Computed properties of PtNiSTe (R3m)

The starting structure is that of NiTe (R-3m), with half of the Te replaced by S and half of the Ni replaced by Pt in one ordered arrangement.

VASP relaxed the cell in rev-vdW-DF2, with PBE PAW potentials (S, Ni, Te, Pt), a 500 eV cutoff, Gaussian smearing of 0.1 eV.

Computing times, on virtual CPUs of a shared server
Method | k-points | One run
rev-vdW-DF2 (VASP) | 12×12×12 | 3.1 min on 1 CPU
r2SCAN+rVV10 (VASP) | 12×12×12 | 8.9 min on 2 CPUs
One run is the wall time to compute the 4-atom cell from scratch, at fixed geometry with those k-points, plus any analysis of its bands, orbitals and charges, which differs between methods.

A machine-learned potential finds that this structure, once disturbed, distorts and gains at least 30 meV per atom. The density of states is a broadened average over interpolated bands, and can be 20% or more from the value at the Fermi level itself. The properties listed below are for a state with no moment on Ni. The formation energy's elemental references include the S8 molecule. The Fermi velocity is from interpolated bands, which at times puts it 10 to 20% too low.

Method | Formation energy (eV/atom) | Volume per atom (Å³) | Density of states at E_F (states/eV per atom) | Mean Fermi velocity (10⁵ m/s)
rev-vdW-DF2 | −0.157 | 19.64 | 0.68 | 4.6

It has no band gap in rev-vdW-DF2.

The crystal is trigonal (R3m). Its primitive cell in POSCAR format:
PtNiSTe
1.0
-3.8055 0 0
1.9028 -3.2957 0
1.9028 1.0986 6.2635
S Ni Te Pt
1 1 1 1
Direct
0.4866 0.7433 0.2299
0.7369 0.8685 0.6054
0.5337 0.2669 0.8006
0.2427 0.1214 0.3641